Relaxed structures: SiC

A uniaxial stress strained SiC along [1-100]. Positive strain is tensile. The atoms and the rest of the lattice relaxed, so that the only stress is the imposed one.

SiC (R3m), -1.5% uniaxial strain along [1-100], relaxed in HSE06:
{"group": "Cm", "cell": {"a": 5.244, "b": 3.084, "c": 72.987, "beta": 91.38}, "sites": [["C", "2a", 0.004, 0.5, 0.5258], ["C", "2a", 0.0147, 0, 0.0432], ["C", "2a", 0.0478, 0.5, 0.6293], ["C", "2a", 0.0614, 0, 0.1811], ["C", "2a", 0.0733, 0.5, 0.7327], ["C", "2a", 0.0846, 0, 0.2501], ["C", "2a", 0.1174, 0.5, 0.8362], ["C", "2a", 0.1308, 0, 0.388], ["C", "2a", 0.1432, 0.5, 0.9396], ["C", "2a", 0.1538, 0, 0.457], ["C", "2a", 0.19, 0.5, 0.0776], ["C", "2a", 0.1999, 0, 0.5948], ["C", "2a", 0.2134, 0.5, 0.1466], ["C", "2a", 0.2229, 0, 0.6638], ["C", "2a", 0.2598, 0.5, 0.2845], ["C", "2a", 0.2694, 0, 0.8017], ["C", "2a", 0.283, 0.5, 0.3535], ["C", "2a", 0.2926, 0, 0.8707], ["C", "2a", 0.3289, 0.5, 0.4914], ["C", "2a", 0.3395, 0, 0.0086], ["C", "2a", 0.352, 0.5, 0.5604], ["C", "2a", 0.3653, 0, 0.112], ["C", "2a", 0.3981, 0.5, 0.6983], ["C", "2a", 0.4094, 0, 0.2155], ["C", "2a", 0.4214, 0.5, 0.7673], ["C", "2a", 0.4349, 0, 0.3189], ["C", "2a", 0.4679, 0.5, 0.9052], ["C", "2a", 0.4787, 0, 0.4224], ["C", "2a", 0.4914, 0.5, 0.9742], ["Si", "2a", 0.0014, 0, 0], ["Si", "2a", 0.0141, 0.5, 0.5517], ["Si", "2a", 0.0222, 0, 0.069], ["Si", "2a", 0.0551, 0.5, 0.6552], ["Si", "2a", 0.0714, 0, 0.2069], ["Si", "2a", 0.0834, 0.5, 0.7586], ["Si", "2a", 0.0919, 0, 0.2759], ["Si", "2a", 0.1247, 0.5, 0.862], ["Si", "2a", 0.1407, 0, 0.4138], ["Si", "2a", 0.1534, 0.5, 0.9655], ["Si", "2a", 0.1611, 0, 0.4828], ["Si", "2a", 0.1975, 0.5, 0.1034], ["Si", "2a", 0.2098, 0, 0.6207], ["Si", "2a", 0.2234, 0.5, 0.1724], ["Si", "2a", 0.2303, 0, 0.6897], ["Si", "2a", 0.2672, 0.5, 0.3103], ["Si", "2a", 0.2794, 0, 0.8276], ["Si", "2a", 0.2929, 0.5, 0.3793], ["Si", "2a", 0.3001, 0, 0.8965], ["Si", "2a", 0.3363, 0.5, 0.5172], ["Si", "2a", 0.3468, 0, 0.0345], ["Si", "2a", 0.3619, 0.5, 0.5862], ["Si", "2a", 0.3755, 0, 0.1379], ["Si", "2a", 0.4055, 0.5, 0.7241], ["Si", "2a", 0.4167, 0, 0.2414], ["Si", "2a", 0.4314, 0.5, 0.7931], ["Si", "2a", 0.445, 0, 0.3448], ["Si", "2a", 0.4754, 0.5, 0.931], ["Si", "2a", 0.4859, 0, 0.4483]]}

SiC (R3m), -1.5% uniaxial strain along [1-100], relaxed in PBEsol:
{"group": "Cm", "cell": {"a": 5.253, "b": 3.09, "c": 73.12, "beta": 91.39}, "sites": [["C", "2a", 0.0038, 0.5, 0.5258], ["C", "2a", 0.0149, 0, 0.0432], ["C", "2a", 0.0478, 0.5, 0.6293], ["C", "2a", 0.0617, 0, 0.1811], ["C", "2a", 0.0729, 0.5, 0.7327], ["C", "2a", 0.0848, 0, 0.2501], ["C", "2a", 0.1174, 0.5, 0.8362], ["C", "2a", 0.131, 0, 0.388], ["C", "2a", 0.143, 0.5, 0.9396], ["C", "2a", 0.1539, 0, 0.457], ["C", "2a", 0.1901, 0.5, 0.0776], ["C", "2a", 0.1998, 0, 0.5948], ["C", "2a", 0.2136, 0.5, 0.1466], ["C", "2a", 0.2228, 0, 0.6638], ["C", "2a", 0.2599, 0.5, 0.2845], ["C", "2a", 0.2692, 0, 0.8017], ["C", "2a", 0.283, 0.5, 0.3535], ["C", "2a", 0.2925, 0, 0.8707], ["C", "2a", 0.3289, 0.5, 0.4914], ["C", "2a", 0.3397, 0, 0.0086], ["C", "2a", 0.3519, 0.5, 0.5604], ["C", "2a", 0.3653, 0, 0.112], ["C", "2a", 0.3978, 0.5, 0.6983], ["C", "2a", 0.4098, 0, 0.2155], ["C", "2a", 0.4211, 0.5, 0.7673], ["C", "2a", 0.4349, 0, 0.3189], ["C", "2a", 0.4677, 0.5, 0.9052], ["C", "2a", 0.479, 0, 0.4224], ["C", "2a", 0.4914, 0.5, 0.9742], ["Si", "2a", 0.0015, 0, 0], ["Si", "2a", 0.0138, 0.5, 0.5517], ["Si", "2a", 0.0223, 0, 0.069], ["Si", "2a", 0.055, 0.5, 0.6552], ["Si", "2a", 0.0717, 0, 0.2069], ["Si", "2a", 0.083, 0.5, 0.7586], ["Si", "2a", 0.0922, 0, 0.2759], ["Si", "2a", 0.1247, 0.5, 0.862], ["Si", "2a", 0.1409, 0, 0.4138], ["Si", "2a", 0.1533, 0.5, 0.9655], ["Si", "2a", 0.1611, 0, 0.4828], ["Si", "2a", 0.1976, 0.5, 0.1034], ["Si", "2a", 0.2097, 0, 0.6207], ["Si", "2a", 0.2237, 0.5, 0.1724], ["Si", "2a", 0.2301, 0, 0.6897], ["Si", "2a", 0.2672, 0.5, 0.3103], ["Si", "2a", 0.2792, 0, 0.8275], ["Si", "2a", 0.2929, 0.5, 0.3793], ["Si", "2a", 0.3, 0, 0.8965], ["Si", "2a", 0.3361, 0.5, 0.5172], ["Si", "2a", 0.3471, 0, 0.0345], ["Si", "2a", 0.3618, 0.5, 0.5862], ["Si", "2a", 0.3755, 0, 0.1379], ["Si", "2a", 0.4052, 0.5, 0.7241], ["Si", "2a", 0.4171, 0, 0.2414], ["Si", "2a", 0.4311, 0.5, 0.7931], ["Si", "2a", 0.445, 0, 0.3448], ["Si", "2a", 0.4753, 0.5, 0.931], ["Si", "2a", 0.4861, 0, 0.4483]]}

SiC (R3m), -1.5% uniaxial strain along [1-100], relaxed in r2SCAN:
{"group": "Cm", "cell": {"a": 5.252, "b": 3.089, "c": 73.109, "beta": 91.38}, "sites": [["C", "2a", 0.0041, 0.5, 0.5258], ["C", "2a", 0.0148, 0, 0.0432], ["C", "2a", 0.0476, 0.5, 0.6293], ["C", "2a", 0.0615, 0, 0.1811], ["C", "2a", 0.0733, 0.5, 0.7327], ["C", "2a", 0.0846, 0, 0.2501], ["C", "2a", 0.1172, 0.5, 0.8362], ["C", "2a", 0.1308, 0, 0.388], ["C", "2a", 0.1433, 0.5, 0.9396], ["C", "2a", 0.1538, 0, 0.457], ["C", "2a", 0.1902, 0.5, 0.0776], ["C", "2a", 0.1998, 0, 0.5948], ["C", "2a", 0.2136, 0.5, 0.1466], ["C", "2a", 0.2228, 0, 0.6638], ["C", "2a", 0.2599, 0.5, 0.2845], ["C", "2a", 0.2692, 0, 0.8017], ["C", "2a", 0.283, 0.5, 0.3535], ["C", "2a", 0.2925, 0, 0.8707], ["C", "2a", 0.329, 0.5, 0.4914], ["C", "2a", 0.3394, 0, 0.0086], ["C", "2a", 0.352, 0.5, 0.5604], ["C", "2a", 0.3655, 0, 0.112], ["C", "2a", 0.3981, 0.5, 0.6983], ["C", "2a", 0.4094, 0, 0.2155], ["C", "2a", 0.4213, 0.5, 0.7673], ["C", "2a", 0.4351, 0, 0.3189], ["C", "2a", 0.4679, 0.5, 0.9052], ["C", "2a", 0.4786, 0, 0.4224], ["C", "2a", 0.4914, 0.5, 0.9742], ["Si", "2a", 0.0014, 0, 0], ["Si", "2a", 0.0141, 0.5, 0.5517], ["Si", "2a", 0.0222, 0, 0.069], ["Si", "2a", 0.0549, 0.5, 0.6552], ["Si", "2a", 0.0714, 0, 0.2069], ["Si", "2a", 0.0834, 0.5, 0.7586], ["Si", "2a", 0.092, 0, 0.2759], ["Si", "2a", 0.1246, 0.5, 0.862], ["Si", "2a", 0.1407, 0, 0.4138], ["Si", "2a", 0.1534, 0.5, 0.9655], ["Si", "2a", 0.1611, 0, 0.4828], ["Si", "2a", 0.1977, 0.5, 0.1034], ["Si", "2a", 0.2097, 0, 0.6207], ["Si", "2a", 0.2236, 0.5, 0.1724], ["Si", "2a", 0.2302, 0, 0.6897], ["Si", "2a", 0.2673, 0.5, 0.3103], ["Si", "2a", 0.2792, 0, 0.8275], ["Si", "2a", 0.2929, 0.5, 0.3793], ["Si", "2a", 0.3, 0, 0.8965], ["Si", "2a", 0.3363, 0.5, 0.5172], ["Si", "2a", 0.3468, 0, 0.0345], ["Si", "2a", 0.3619, 0.5, 0.5862], ["Si", "2a", 0.3757, 0, 0.1379], ["Si", "2a", 0.4055, 0.5, 0.7241], ["Si", "2a", 0.4167, 0, 0.2414], ["Si", "2a", 0.4313, 0.5, 0.7931], ["Si", "2a", 0.4451, 0, 0.3448], ["Si", "2a", 0.4754, 0.5, 0.931], ["Si", "2a", 0.4859, 0, 0.4483]]}

SiC (R3m), -0.75% uniaxial strain along [1-100], relaxed in HSE06:
{"group": "Cm", "cell": {"a": 5.284, "b": 3.079, "c": 72.947, "beta": 91.39}, "sites": [["C", "2a", 0.0064, 0.5, 0.5258], ["C", "2a", 0.0145, 0, 0.0432], ["C", "2a", 0.0454, 0.5, 0.6293], ["C", "2a", 0.0609, 0, 0.1811], ["C", "2a", 0.0755, 0.5, 0.7327], ["C", "2a", 0.0839, 0, 0.25], ["C", "2a", 0.1146, 0.5, 0.8361], ["C", "2a", 0.13, 0, 0.3879], ["C", "2a", 0.1449, 0.5, 0.9396], ["C", "2a", 0.153, 0, 0.4569], ["C", "2a", 0.1913, 0.5, 0.0776], ["C", "2a", 0.1991, 0, 0.5948], ["C", "2a", 0.2145, 0.5, 0.1466], ["C", "2a", 0.2221, 0, 0.6638], ["C", "2a", 0.2607, 0.5, 0.2845], ["C", "2a", 0.2683, 0, 0.8017], ["C", "2a", 0.2838, 0.5, 0.3535], ["C", "2a", 0.2914, 0, 0.8707], ["C", "2a", 0.3297, 0.5, 0.4914], ["C", "2a", 0.3378, 0, 0.0086], ["C", "2a", 0.3528, 0.5, 0.5604], ["C", "2a", 0.3681, 0, 0.112], ["C", "2a", 0.3988, 0.5, 0.6983], ["C", "2a", 0.4072, 0, 0.2155], ["C", "2a", 0.4219, 0.5, 0.7673], ["C", "2a", 0.4374, 0, 0.3189], ["C", "2a", 0.4682, 0.5, 0.9052], ["C", "2a", 0.4763, 0, 0.4224], ["C", "2a", 0.4914, 0.5, 0.9742], ["Si", "2a", 0.0007, 0, 0], ["Si", "2a", 0.0157, 0.5, 0.5517], ["Si", "2a", 0.0226, 0, 0.069], ["Si", "2a", 0.0533, 0.5, 0.6552], ["Si", "2a", 0.0701, 0, 0.2069], ["Si", "2a", 0.0849, 0.5, 0.7586], ["Si", "2a", 0.092, 0, 0.2759], ["Si", "2a", 0.1226, 0.5, 0.8621], ["Si", "2a", 0.1393, 0, 0.4138], ["Si", "2a", 0.1543, 0.5, 0.9655], ["Si", "2a", 0.161, 0, 0.4828], ["Si", "2a", 0.1994, 0.5, 0.1035], ["Si", "2a", 0.2083, 0, 0.6207], ["Si", "2a", 0.2238, 0.5, 0.1724], ["Si", "2a", 0.2301, 0, 0.6897], ["Si", "2a", 0.2687, 0.5, 0.3103], ["Si", "2a", 0.2776, 0, 0.8276], ["Si", "2a", 0.293, 0.5, 0.3793], ["Si", "2a", 0.2994, 0, 0.8966], ["Si", "2a", 0.3377, 0.5, 0.5172], ["Si", "2a", 0.3458, 0, 0.0345], ["Si", "2a", 0.362, 0.5, 0.5862], ["Si", "2a", 0.3775, 0, 0.1379], ["Si", "2a", 0.4068, 0.5, 0.7241], ["Si", "2a", 0.4152, 0, 0.2414], ["Si", "2a", 0.4312, 0.5, 0.7931], ["Si", "2a", 0.4467, 0, 0.3448], ["Si", "2a", 0.4762, 0.5, 0.931], ["Si", "2a", 0.4843, 0, 0.4483]]}

SiC (R3m), -0.75% uniaxial strain along [1-100], relaxed in r2SCAN:
{"group": "Cm", "cell": {"a": 5.292, "b": 3.083, "c": 73.073, "beta": 91.39}, "sites": [["C", "2a", 0.0064, 0.5, 0.5258], ["C", "2a", 0.0146, 0, 0.0432], ["C", "2a", 0.0453, 0.5, 0.6292], ["C", "2a", 0.0609, 0, 0.1811], ["C", "2a", 0.0755, 0.5, 0.7327], ["C", "2a", 0.084, 0, 0.2501], ["C", "2a", 0.1145, 0.5, 0.8361], ["C", "2a", 0.13, 0, 0.3879], ["C", "2a", 0.1449, 0.5, 0.9396], ["C", "2a", 0.153, 0, 0.4569], ["C", "2a", 0.1914, 0.5, 0.0776], ["C", "2a", 0.199, 0, 0.5948], ["C", "2a", 0.2146, 0.5, 0.1466], ["C", "2a", 0.222, 0, 0.6638], ["C", "2a", 0.2607, 0.5, 0.2845], ["C", "2a", 0.2682, 0, 0.8017], ["C", "2a", 0.2838, 0.5, 0.3535], ["C", "2a", 0.2913, 0, 0.8707], ["C", "2a", 0.3297, 0.5, 0.4914], ["C", "2a", 0.3377, 0, 0.0086], ["C", "2a", 0.3528, 0.5, 0.5604], ["C", "2a", 0.3682, 0, 0.112], ["C", "2a", 0.3988, 0.5, 0.6983], ["C", "2a", 0.4072, 0, 0.2155], ["C", "2a", 0.4219, 0.5, 0.7673], ["C", "2a", 0.4375, 0, 0.3189], ["C", "2a", 0.4681, 0.5, 0.9052], ["C", "2a", 0.4763, 0, 0.4224], ["C", "2a", 0.4914, 0.5, 0.9742], ["Si", "2a", 0.0007, 0, 0], ["Si", "2a", 0.0157, 0.5, 0.5517], ["Si", "2a", 0.0226, 0, 0.069], ["Si", "2a", 0.0532, 0.5, 0.6552], ["Si", "2a", 0.0702, 0, 0.2069], ["Si", "2a", 0.0849, 0.5, 0.7586], ["Si", "2a", 0.092, 0, 0.2759], ["Si", "2a", 0.1225, 0.5, 0.8621], ["Si", "2a", 0.1393, 0, 0.4138], ["Si", "2a", 0.1543, 0.5, 0.9655], ["Si", "2a", 0.161, 0, 0.4828], ["Si", "2a", 0.1995, 0.5, 0.1034], ["Si", "2a", 0.2082, 0, 0.6207], ["Si", "2a", 0.2239, 0.5, 0.1724], ["Si", "2a", 0.23, 0, 0.6897], ["Si", "2a", 0.2687, 0.5, 0.3103], ["Si", "2a", 0.2775, 0, 0.8276], ["Si", "2a", 0.293, 0.5, 0.3793], ["Si", "2a", 0.2994, 0, 0.8966], ["Si", "2a", 0.3377, 0.5, 0.5172], ["Si", "2a", 0.3458, 0, 0.0345], ["Si", "2a", 0.362, 0.5, 0.5862], ["Si", "2a", 0.3776, 0, 0.1379], ["Si", "2a", 0.4068, 0.5, 0.7241], ["Si", "2a", 0.4152, 0, 0.2414], ["Si", "2a", 0.4312, 0.5, 0.7931], ["Si", "2a", 0.4468, 0, 0.3448], ["Si", "2a", 0.4762, 0.5, 0.931], ["Si", "2a", 0.4842, 0, 0.4483]]}

SiC (R3m), +0.75% uniaxial strain along [1-100], relaxed in HSE06:
{"group": "Cm", "cell": {"a": 5.363, "b": 3.069, "c": 72.861, "beta": 91.4}, "sites": [["C", "2a", 0.0107, 0.5, 0.5258], ["C", "2a", 0.0142, 0, 0.0431], ["C", "2a", 0.0409, 0.5, 0.6292], ["C", "2a", 0.0599, 0, 0.181], ["C", "2a", 0.0795, 0.5, 0.7327], ["C", "2a", 0.0828, 0, 0.25], ["C", "2a", 0.1096, 0.5, 0.8361], ["C", "2a", 0.1286, 0, 0.3879], ["C", "2a", 0.148, 0.5, 0.9396], ["C", "2a", 0.1516, 0, 0.4569], ["C", "2a", 0.1937, 0.5, 0.0776], ["C", "2a", 0.1975, 0, 0.5948], ["C", "2a", 0.2165, 0.5, 0.1466], ["C", "2a", 0.2205, 0, 0.6638], ["C", "2a", 0.2623, 0.5, 0.2845], ["C", "2a", 0.2663, 0, 0.8017], ["C", "2a", 0.2852, 0.5, 0.3535], ["C", "2a", 0.2892, 0, 0.8707], ["C", "2a", 0.3312, 0.5, 0.4914], ["C", "2a", 0.3347, 0, 0.0086], ["C", "2a", 0.3541, 0.5, 0.5604], ["C", "2a", 0.3731, 0, 0.112], ["C", "2a", 0.4, 0.5, 0.6983], ["C", "2a", 0.4032, 0, 0.2154], ["C", "2a", 0.4229, 0.5, 0.7673], ["C", "2a", 0.4418, 0, 0.3189], ["C", "2a", 0.4686, 0.5, 0.9051], ["C", "2a", 0.472, 0, 0.4223], ["C", "2a", 0.4914, 0.5, 0.9741], ["Si", "2a", 0.0187, 0.5, 0.5517], ["Si", "2a", 0.0234, 0, 0.069], ["Si", "2a", 0.0502, 0.5, 0.6552], ["Si", "2a", 0.0679, 0, 0.2069], ["Si", "2a", 0.0874, 0.5, 0.7586], ["Si", "2a", 0.092, 0, 0.2759], ["Si", "2a", 0.1189, 0.5, 0.8621], ["Si", "2a", 0.1367, 0, 0.4138], ["Si", "2a", 0.156, 0.5, 0.9655], ["Si", "2a", 0.1609, 0, 0.4828], ["Si", "2a", 0.2028, 0.5, 0.1035], ["Si", "2a", 0.2056, 0, 0.6207], ["Si", "2a", 0.2245, 0.5, 0.1725], ["Si", "2a", 0.2297, 0, 0.6897], ["Si", "2a", 0.2715, 0.5, 0.3104], ["Si", "2a", 0.2743, 0, 0.8276], ["Si", "2a", 0.2932, 0.5, 0.3794], ["Si", "2a", 0.2983, 0, 0.8966], ["Si", "2a", 0.3404, 0.5, 0.5173], ["Si", "2a", 0.3439, 0, 0.0345], ["Si", "2a", 0.3621, 0.5, 0.5863], ["Si", "2a", 0.381, 0, 0.138], ["Si", "2a", 0.4092, 0.5, 0.7241], ["Si", "2a", 0.4125, 0, 0.2414], ["Si", "2a", 0.4309, 0.5, 0.7931], ["Si", "2a", 0.4497, 0, 0.3449], ["Si", "2a", 0.4777, 0.5, 0.931], ["Si", "2a", 0.4814, 0, 0.4483], ["Si", "2a", 0.4993, 0.5, 0]]}

SiC (R3m), +0.75% uniaxial strain along [1-100], relaxed in r2SCAN:
{"group": "Cm", "cell": {"a": 5.372, "b": 3.074, "c": 72.996, "beta": 91.4}, "sites": [["C", "2a", 0.0106, 0.5, 0.5258], ["C", "2a", 0.0142, 0, 0.0431], ["C", "2a", 0.0411, 0.5, 0.6292], ["C", "2a", 0.0598, 0, 0.181], ["C", "2a", 0.0795, 0.5, 0.7327], ["C", "2a", 0.0828, 0, 0.25], ["C", "2a", 0.1097, 0.5, 0.8361], ["C", "2a", 0.1286, 0, 0.3879], ["C", "2a", 0.148, 0.5, 0.9396], ["C", "2a", 0.1517, 0, 0.4569], ["C", "2a", 0.1936, 0.5, 0.0776], ["C", "2a", 0.1976, 0, 0.5948], ["C", "2a", 0.2164, 0.5, 0.1466], ["C", "2a", 0.2206, 0, 0.6638], ["C", "2a", 0.2622, 0.5, 0.2845], ["C", "2a", 0.2663, 0, 0.8017], ["C", "2a", 0.2852, 0.5, 0.3535], ["C", "2a", 0.2892, 0, 0.8707], ["C", "2a", 0.3311, 0.5, 0.4914], ["C", "2a", 0.3347, 0, 0.0086], ["C", "2a", 0.3541, 0.5, 0.5604], ["C", "2a", 0.373, 0, 0.112], ["C", "2a", 0.4, 0.5, 0.6983], ["C", "2a", 0.4033, 0, 0.2154], ["C", "2a", 0.4229, 0.5, 0.7673], ["C", "2a", 0.4417, 0, 0.3189], ["C", "2a", 0.4686, 0.5, 0.9051], ["C", "2a", 0.4721, 0, 0.4223], ["C", "2a", 0.4914, 0.5, 0.9742], ["Si", "2a", 0.0186, 0.5, 0.5517], ["Si", "2a", 0.0234, 0, 0.069], ["Si", "2a", 0.0503, 0.5, 0.6552], ["Si", "2a", 0.0678, 0, 0.2069], ["Si", "2a", 0.0874, 0.5, 0.7586], ["Si", "2a", 0.092, 0, 0.2759], ["Si", "2a", 0.119, 0.5, 0.8621], ["Si", "2a", 0.1367, 0, 0.4138], ["Si", "2a", 0.1559, 0.5, 0.9655], ["Si", "2a", 0.1609, 0, 0.4828], ["Si", "2a", 0.2027, 0.5, 0.1035], ["Si", "2a", 0.2056, 0, 0.6207], ["Si", "2a", 0.2244, 0.5, 0.1725], ["Si", "2a", 0.2298, 0, 0.6897], ["Si", "2a", 0.2714, 0.5, 0.3104], ["Si", "2a", 0.2743, 0, 0.8276], ["Si", "2a", 0.2932, 0.5, 0.3794], ["Si", "2a", 0.2984, 0, 0.8966], ["Si", "2a", 0.3403, 0.5, 0.5172], ["Si", "2a", 0.344, 0, 0.0345], ["Si", "2a", 0.3621, 0.5, 0.5862], ["Si", "2a", 0.3809, 0, 0.138], ["Si", "2a", 0.4092, 0.5, 0.7241], ["Si", "2a", 0.4125, 0, 0.2414], ["Si", "2a", 0.4309, 0.5, 0.7931], ["Si", "2a", 0.4497, 0, 0.3449], ["Si", "2a", 0.4777, 0.5, 0.931], ["Si", "2a", 0.4814, 0, 0.4483], ["Si", "2a", 0.4993, 0.5, 0]]}

SiC (R3m), +1.5% uniaxial strain along [1-100], relaxed in HSE06:
{"group": "Cm", "cell": {"a": 5.403, "b": 3.064, "c": 72.815, "beta": 91.41}, "sites": [["C", "2a", 0.0126, 0.5, 0.5258], ["C", "2a", 0.0141, 0, 0.0431], ["C", "2a", 0.0389, 0.5, 0.6292], ["C", "2a", 0.0594, 0, 0.181], ["C", "2a", 0.0813, 0.5, 0.7327], ["C", "2a", 0.0823, 0, 0.25], ["C", "2a", 0.1074, 0.5, 0.8361], ["C", "2a", 0.128, 0, 0.3879], ["C", "2a", 0.1494, 0.5, 0.9395], ["C", "2a", 0.151, 0, 0.4569], ["C", "2a", 0.1947, 0.5, 0.0776], ["C", "2a", 0.1969, 0, 0.5948], ["C", "2a", 0.2173, 0.5, 0.1466], ["C", "2a", 0.2198, 0, 0.6638], ["C", "2a", 0.263, 0.5, 0.2845], ["C", "2a", 0.2654, 0, 0.8017], ["C", "2a", 0.2858, 0.5, 0.3535], ["C", "2a", 0.2882, 0, 0.8707], ["C", "2a", 0.3318, 0.5, 0.4914], ["C", "2a", 0.3333, 0, 0.0085], ["C", "2a", 0.3547, 0.5, 0.5604], ["C", "2a", 0.3754, 0, 0.112], ["C", "2a", 0.4005, 0.5, 0.6982], ["C", "2a", 0.4014, 0, 0.2154], ["C", "2a", 0.4233, 0.5, 0.7672], ["C", "2a", 0.4438, 0, 0.3189], ["C", "2a", 0.4688, 0.5, 0.9051], ["C", "2a", 0.4701, 0, 0.4223], ["C", "2a", 0.4914, 0.5, 0.9741], ["Si", "2a", 0.02, 0.5, 0.5518], ["Si", "2a", 0.0238, 0, 0.069], ["Si", "2a", 0.0489, 0.5, 0.6552], ["Si", "2a", 0.0668, 0, 0.2069], ["Si", "2a", 0.0886, 0.5, 0.7586], ["Si", "2a", 0.092, 0, 0.2759], ["Si", "2a", 0.1172, 0.5, 0.8621], ["Si", "2a", 0.1355, 0, 0.4138], ["Si", "2a", 0.1567, 0.5, 0.9655], ["Si", "2a", 0.1608, 0, 0.4828], ["Si", "2a", 0.2043, 0, 0.6207], ["Si", "2a", 0.2044, 0.5, 0.1035], ["Si", "2a", 0.2247, 0.5, 0.1725], ["Si", "2a", 0.2296, 0, 0.6897], ["Si", "2a", 0.2727, 0.5, 0.3104], ["Si", "2a", 0.2728, 0, 0.8276], ["Si", "2a", 0.2933, 0.5, 0.3794], ["Si", "2a", 0.2978, 0, 0.8966], ["Si", "2a", 0.3416, 0.5, 0.5173], ["Si", "2a", 0.3431, 0, 0.0345], ["Si", "2a", 0.3621, 0.5, 0.5863], ["Si", "2a", 0.3826, 0, 0.138], ["Si", "2a", 0.4103, 0.5, 0.7242], ["Si", "2a", 0.4113, 0, 0.2414], ["Si", "2a", 0.4307, 0.5, 0.7932], ["Si", "2a", 0.4511, 0, 0.3449], ["Si", "2a", 0.4784, 0.5, 0.931], ["Si", "2a", 0.4801, 0, 0.4483], ["Si", "2a", 0.4987, 0.5, 0]]}

SiC (R3m), +1.5% uniaxial strain along [1-100], relaxed in r2SCAN:
{"group": "Cm", "cell": {"a": 5.412, "b": 3.07, "c": 72.955, "beta": 91.41}, "sites": [["C", "2a", 0.0125, 0.5, 0.5258], ["C", "2a", 0.014, 0, 0.0431], ["C", "2a", 0.0392, 0.5, 0.6292], ["C", "2a", 0.0594, 0, 0.181], ["C", "2a", 0.0812, 0.5, 0.7327], ["C", "2a", 0.0822, 0, 0.25], ["C", "2a", 0.1076, 0.5, 0.8361], ["C", "2a", 0.128, 0, 0.3879], ["C", "2a", 0.1493, 0.5, 0.9395], ["C", "2a", 0.151, 0, 0.4569], ["C", "2a", 0.1946, 0.5, 0.0776], ["C", "2a", 0.197, 0, 0.5948], ["C", "2a", 0.2172, 0.5, 0.1466], ["C", "2a", 0.2199, 0, 0.6638], ["C", "2a", 0.2629, 0.5, 0.2845], ["C", "2a", 0.2655, 0, 0.8017], ["C", "2a", 0.2858, 0.5, 0.3535], ["C", "2a", 0.2883, 0, 0.8707], ["C", "2a", 0.3317, 0.5, 0.4914], ["C", "2a", 0.3334, 0, 0.0085], ["C", "2a", 0.3547, 0.5, 0.5604], ["C", "2a", 0.3751, 0, 0.112], ["C", "2a", 0.4006, 0.5, 0.6982], ["C", "2a", 0.4015, 0, 0.2154], ["C", "2a", 0.4234, 0.5, 0.7672], ["C", "2a", 0.4435, 0, 0.3189], ["C", "2a", 0.4688, 0.5, 0.9051], ["C", "2a", 0.4702, 0, 0.4223], ["C", "2a", 0.4914, 0.5, 0.9741], ["Si", "2a", 0.0199, 0.5, 0.5518], ["Si", "2a", 0.0237, 0, 0.069], ["Si", "2a", 0.0491, 0.5, 0.6552], ["Si", "2a", 0.0668, 0, 0.2069], ["Si", "2a", 0.0886, 0.5, 0.7586], ["Si", "2a", 0.092, 0, 0.2759], ["Si", "2a", 0.1174, 0.5, 0.8621], ["Si", "2a", 0.1355, 0, 0.4138], ["Si", "2a", 0.1566, 0.5, 0.9655], ["Si", "2a", 0.1609, 0, 0.4828], ["Si", "2a", 0.2042, 0.5, 0.1035], ["Si", "2a", 0.2044, 0, 0.6207], ["Si", "2a", 0.2246, 0.5, 0.1725], ["Si", "2a", 0.2297, 0, 0.6897], ["Si", "2a", 0.2726, 0.5, 0.3104], ["Si", "2a", 0.2729, 0, 0.8276], ["Si", "2a", 0.2932, 0.5, 0.3794], ["Si", "2a", 0.298, 0, 0.8966], ["Si", "2a", 0.3415, 0.5, 0.5173], ["Si", "2a", 0.3432, 0, 0.0345], ["Si", "2a", 0.3621, 0.5, 0.5863], ["Si", "2a", 0.3824, 0, 0.138], ["Si", "2a", 0.4103, 0.5, 0.7241], ["Si", "2a", 0.4114, 0, 0.2414], ["Si", "2a", 0.4307, 0.5, 0.7931], ["Si", "2a", 0.4509, 0, 0.3449], ["Si", "2a", 0.4784, 0.5, 0.931], ["Si", "2a", 0.4802, 0, 0.4483], ["Si", "2a", 0.4987, 0.5, 0]]}
